Orthorhombic AgLiH2O2 from first principles

AgLiH2O2 was derived from NaLiH2O2 (Amm2; itself made from NaOH by substitution) by replacing Na by Ag.

VASP relaxed the cell in PBE+D3(BJ), with PBE PAW potentials (H, Li_sv, O, Ag), a 520 eV cutoff, Gaussian smearing of 0.1 eV.

Computing times, on virtual CPUs of a shared server
Method | k-points | One run
PBE+D3(BJ) (VASP) | 11×12×12 | 3.5 min on 2 CPUs
r2SCAN+D3(BJ) (VASP) | 11×12×12 | 8.9 min on 4 CPUs
One run is the wall time to compute the 6-atom cell from scratch, at fixed geometry with those k-points, plus any analysis of its bands, orbitals and charges, which differs between methods.

A machine-learned potential finds that this structure, once disturbed, distorts and gains at least 137 meV per atom. The density of states is a broadened average over interpolated bands, and can be 20% or more from the value at the Fermi level itself.

data_AgLiH2O2
_symmetry_space_group_name_H-M 'Amm2'
_symmetry_Int_Tables_number 38
_cell_length_a 3.331
_cell_length_b 3.346
_cell_length_c 10.623
_cell_angle_alpha 90
_cell_angle_beta 90
_cell_angle_gamma 90
loop_
_atom_site_label
_atom_site_fract_x
_atom_site_fract_y
_atom_site_fract_z
H1 0 0 0.9557
H2 0.5 0 0.0347
Li1 0 0 0.6664
O1 0.5 0 0.1268
O2 0 0 0.8636
Ag1 0.5 0 0.3527

Method | Formation energy (eV/atom) | Volume per atom (Å³) | Density of states at E_F (states/eV per atom)
PBE+D3(BJ) | −0.879 | 9.87 | 0.05

It has no band gap in PBE+D3(BJ), and the states at the Fermi level are mainly Ag d and O p.